KSrZrNbO6 (F-43m)

KSrZrNbO6 was derived from NaSrZrNbO6 (F-43m) by replacing Na by K.

We optimised the atoms and lattice with plane-wave r2SCAN in VASP, keeping the symmetry. We then ran the hybrid PBE0@PBE (GPAW) on the result. For comparison we relaxed it with PBEsol (Quantum ESPRESSO) and the machine-learned potential SevenNet-l3i5.

Computing times, on virtual CPUs of a shared Intel Xeon server
Method | k-points | One run
r2SCAN (VASP) | 6×6×6 | not given
r2SCAN (GPAW) | 6×6×6 | 6.1 min on 8 CPUs
PBEsol (Quantum ESPRESSO) | 6×6×6 | not given
LAK (VASP) | 6×6×6 | not given
PBE0@PBE (GPAW) | 3×3×3 | 84 s on 4 CPUs
SevenNet-l3i5 | n/a | under 1 s on 1 CPU
One run is the wall time to compute the 10-atom cell from scratch, at fixed geometry with those k-points, plus any analysis of its bands, orbitals and charges, which differs between methods.

A machine-learned potential finds that this structure, once disturbed, distorts and gains at least 5 meV per atom.

{"space_group": "F-43m (No. 216)", "abc_angstrom": [8.154, 8.154, 8.154], "angles": [90, 90, 90], "sites": [["O", "24f", 0, 0, 0.2438], ["K", "4c", 0.25, 0.25, 0.25], ["Sr", "4d", 0.25, 0.25, 0.75], ["Zr", "4b", 0, 0, 0.5], ["Nb", "4a", 0, 0, 0]]}

Zr has 6 O at 2.09 Å; Nb has 6 O at 1.99 Å.

At 0 K, PBEsol finds it unstable, with imaginary vibration at the zone centre (down to 117i cm⁻¹).

Property | Method and value
Band gap (eV) | r2SCAN gives 2.82, PBE0@PBE gives 4.96, PBEsol gives 2.35
Formation energy (eV/atom) | r2SCAN gives −3.237, PBEsol gives −3.006, SevenNet-l3i5 gives −2.839
Volume per atom (Å³) | r2SCAN gives 13.55, PBEsol gives 13.39, SevenNet-l3i5 gives 14.10
Harmonic-mean electron mass (m_e) | r2SCAN gives 0.509, PBEsol gives 0.471
Highest TO phonon at Γ (cm⁻¹) | PBEsol gives 871, SevenNet-l3i5 gives 842

In r2SCAN the gap is direct; the valence edge is mainly O p; the conduction edge is mainly Nb d and Zr d.